Relaxed structures: HfTa2C3

Films of HfTa2C3 with (001) faces were cut to different thicknesses. Each has the bulk's composition, and bare surfaces. Indices refer to the conventional cell of the ordered crystal (Immm). On the cubic axes of the simpler crystal in which Hf and Ta aren't told apart, (001) is of the type {110}. The in-plane lattice was held at the bulk's, and all atoms relaxed.

The (001) surface of HfTa2C3 (Immm), 4.8 Å film, relaxed in r2SCAN:
6
Lattice="4.5183 0.0011 0 -0.0001 3.1915 0 0 0 16.2716" pbc="T T F"
C 2.259 0.001 6.493
Ta 0 0 6.715
C 0 1.596 8.136
Hf 2.259 1.596 8.136
Ta 0 0 9.557
C 2.259 0.001 9.778

The (001) surface of HfTa2C3 (Immm), 9.6 Å film, relaxed in r2SCAN:
12
Lattice="4.5183 0.0011 0 -0.0001 3.1915 0 0 0 21.0726" pbc="T T F"
C 2.259 0.001 6.512
Ta 0 0 6.72
C 0 1.596 8.113
Hf 2.259 1.596 8.09
Ta 0 0 9.729
C 2.259 0.001 9.769
C 0 1.596 11.304
Ta 2.259 1.596 11.343
Hf 0 0 12.983
C 2.259 0.001 12.959
Ta 2.259 1.596 14.353
C 0 1.596 14.561

The (001) surface of HfTa2C3 (Immm), 14.4 Å film, relaxed in r2SCAN:
18
Lattice="4.5183 0.0011 0 -0.0001 3.1915 0 0 0 25.8736" pbc="T T F"
C 2.259 0.001 6.52
Ta 0 0 6.736
C 0 1.596 8.116
Hf 2.259 1.596 8.09
Ta 0 0 9.736
C 2.259 0.001 9.782
C 0 1.596 11.314
Ta 2.259 1.596 11.344
Hf 0 0 12.937
C 2.259 0.001 12.937
Ta 2.259 1.596 14.53
C 0 1.596 14.559
Ta 0 0 16.138
C 2.259 0.001 16.091
C 0 1.596 17.758
Hf 2.259 1.596 17.783
Ta 0 0 19.137
C 2.259 0.001 19.354

The (001) surface of HfTa2C3 (Immm), 19.2 Å film, relaxed in r2SCAN:
24
Lattice="4.5183 0.0011 0 -0.0001 3.1915 0 0 0 30.6746" pbc="T T F"
C 2.259 0.001 6.525
Ta 0 0 6.742
C 0 1.596 8.116
Hf 2.259 1.596 8.094
Ta 0 0 9.742
C 2.259 0.001 9.789
C 0 1.596 11.32
Ta 2.259 1.596 11.349
Hf 0 0 12.942
C 2.259 0.001 12.933
Ta 2.259 1.596 14.531
C 0 1.596 14.568
Ta 0 0 16.143
C 2.259 0.001 16.107
C 0 1.596 17.741
Hf 2.259 1.596 17.733
Ta 0 0 19.325
C 2.259 0.001 19.354
C 0 1.596 20.885
Ta 2.259 1.596 20.932
Hf 0 0 22.58
C 2.259 0.001 22.558
Ta 2.259 1.596 23.932
C 0 1.596 24.15
